Relaxed structures: MgZnO2

One point defect at a time was put into strained MgZnO2: Mg vacancy; Zn vacancy; Li interstitial. The perfect cell has 28 atoms. Its lattice was held, and the atoms relaxed.

A neutral Zn vacancy in MgZnO2 (R-3m), under +2.4% of biaxial strain in the (0001) plane ({111} on the underlying cubic axes), 28-atom cell, spin-polarized, relaxed in PBEsol (Quantum ESPRESSO):
{"group": "R-3", "cell": {"a": 8.147, "c": 14.396}, "sites": [["Mg", "3a", 0, 0, 0], ["Mg", "18f", 0.0507, 0.8184, 0.6615], ["O", "6c", 0, 0, 0.2534], ["O", "18f", 0.0413, 0.807, 0.917], ["O", "18f", 0.0513, 0.7927, 0.4109], ["Zn", "18f", 0.0523, 0.806, 0.1679]]}

A neutral Li interstitial in MgZnO2 (R-3m), under +2.4% of biaxial strain in the (0001) plane ({111} on the underlying cubic axes), 28-atom cell, relaxed in PBEsol (Quantum ESPRESSO):
{"group": "R3", "cell": {"a": 8.147, "c": 14.396}, "sites": [["Li", "3a", 0, 0, 0.5626], ["Mg", "3a", 0, 0, 0.4123], ["Mg", "9b", 0.051, 0.8122, 0.0986], ["Mg", "9b", 0.1469, 0.4296, 0.426], ["O", "3a", 0, 0, 0.1787], ["O", "3a", 0, 0, 0.6836], ["O", "9b", 0.0449, 0.8064, 0.3467], ["O", "9b", 0.056, 0.8167, 0.8408], ["O", "9b", 0.142, 0.4329, 0.683], ["O", "9b", 0.1474, 0.4396, 0.1759], ["Zn", "3a", 0, 0, 0.9287], ["Zn", "9b", 0.0491, 0.6054, 0.2663], ["Zn", "9b", 0.1291, 0.4273, 0.9256]]}
